Relaxed structures: SrAu2Cu

In SrAu2Cu, one Cu atom in 8 was replaced by Ni or Ag. All runs used one cell of 32 atoms, in which the atoms and the lattice relaxed.

SrAu2Cu (R-3m), relaxed in PBEsol:
{"group": "R-3m", "cell": {"a": 4.426, "c": 15.616}, "sites": [["Au", "6c", 0, 0, 0.2045], ["Cu", "3b", 0, 0, 0.5], ["Sr", "3a", 0, 0, 0]]}

SrAu2Cu (R-3m), relaxed in r2SCAN+rVV10:
{"group": "R-3m", "cell": {"a": 4.43, "c": 15.696}, "sites": [["Au", "6c", 0, 0, 0.2062], ["Cu", "3b", 0, 0, 0.5], ["Sr", "3a", 0, 0, 0]]}

Ni substituting for Cu in SrAu2Cu (R-3m), 1 in 8, relaxed in r2SCAN:
{"group": "R-3m", "cell": {"a": 8.886, "c": 31.753}, "sites": [["Au", "6c", 0, 0, 0.1482], ["Au", "6c", 0, 0, 0.3529], ["Au", "18h", 0.0002, 0.5001, 0.6468], ["Au", "18h", 0.0021, 0.501, 0.1476], ["Cu", "3a", 0, 0, 0], ["Cu", "9d", 0, 0.5, 0.5], ["Cu", "9e", 0, 0.5, 0], ["Ni", "3b", 0, 0, 0.5], ["Sr", "6c", 0, 0, 0.2501], ["Sr", "18h", 0.0015, 0.5007, 0.2499]]}

Ni substituting for Cu in SrAu2Cu (R-3m), 1 in 8, relaxed in PBEsol:
{"group": "R-3m", "cell": {"a": 8.837, "c": 31.28}, "sites": [["Au", "6c", 0, 0, 0.1486], ["Au", "6c", 0, 0, 0.3522], ["Au", "18h", 0.0002, 0.5001, 0.6475], ["Au", "18h", 0.0018, 0.5009, 0.1482], ["Cu", "3a", 0, 0, 0], ["Cu", "9d", 0, 0.5, 0.5], ["Cu", "9e", 0, 0.5, 0], ["Ni", "3b", 0, 0, 0.5], ["Sr", "6c", 0, 0, 0.2501], ["Sr", "18h", 0.0018, 0.5009, 0.25]]}

Ni substituting for Cu in SrAu2Cu (R-3m), 1 in 8, relaxed in r2SCAN+rVV10:
{"group": "R-3m", "cell": {"a": 8.841, "c": 31.459}, "sites": [["Au", "6c", 0, 0, 0.1478], ["Au", "6c", 0, 0, 0.3531], ["Au", "18h", 0.0002, 0.5001, 0.6466], ["Au", "18h", 0.002, 0.501, 0.1473], ["Cu", "3a", 0, 0, 0], ["Cu", "9d", 0, 0.5, 0.5], ["Cu", "9e", 0, 0.5, 0], ["Ni", "3b", 0, 0, 0.5], ["Sr", "6c", 0, 0, 0.2501], ["Sr", "18h", 0.0014, 0.5007, 0.25]]}

Ag substituting for Cu in SrAu2Cu (R-3m), 1 in 8, relaxed in r2SCAN:
{"group": "R-3m", "cell": {"a": 8.967, "c": 31.57}, "sites": [["Ag", "3a", 0, 0, 0], ["Au", "6c", 0, 0, 0.1469], ["Au", "6c", 0, 0, 0.3541], ["Au", "18h", 0.0001, 0.5001, 0.8522], ["Au", "18h", 0.0108, 0.5054, 0.3538], ["Cu", "3b", 0, 0, 0.5], ["Cu", "9d", 0, 0.5, 0.5], ["Cu", "9e", 0, 0.5, 0], ["Sr", "6c", 0, 0, 0.2491], ["Sr", "18h", 0.0009, 0.5004, 0.2502]]}

Ag substituting for Cu in SrAu2Cu (R-3m), 1 in 8, relaxed in PBEsol:
{"group": "R-3m", "cell": {"a": 8.91, "c": 31.122}, "sites": [["Ag", "3b", 0, 0, 0.5], ["Au", "6c", 0, 0, 0.1465], ["Au", "6c", 0, 0, 0.3524], ["Au", "18h", 0.0002, 0.5001, 0.3516], ["Au", "18h", 0.0099, 0.5049, 0.853], ["Cu", "3a", 0, 0, 0], ["Cu", "9d", 0, 0.5, 0.5], ["Cu", "9e", 0, 0.5, 0], ["Sr", "6c", 0, 0, 0.2507], ["Sr", "18h", 0.0007, 0.5003, 0.7502]]}

Ag substituting for Cu in SrAu2Cu (R-3m), 1 in 8, relaxed in r2SCAN+rVV10:
{"group": "R-3m", "cell": {"a": 8.919, "c": 31.269}, "sites": [["Ag", "3b", 0, 0, 0.5], ["Au", "6c", 0, 0, 0.1457], ["Au", "6c", 0, 0, 0.3534], ["Au", "18h", 0.0001, 0.5001, 0.3525], ["Au", "18h", 0.0106, 0.5053, 0.854], ["Cu", "3a", 0, 0, 0], ["Cu", "9d", 0, 0.5, 0.5], ["Cu", "9e", 0, 0.5, 0], ["Sr", "6c", 0, 0, 0.2509], ["Sr", "18h", 0.0008, 0.5004, 0.7502]]}
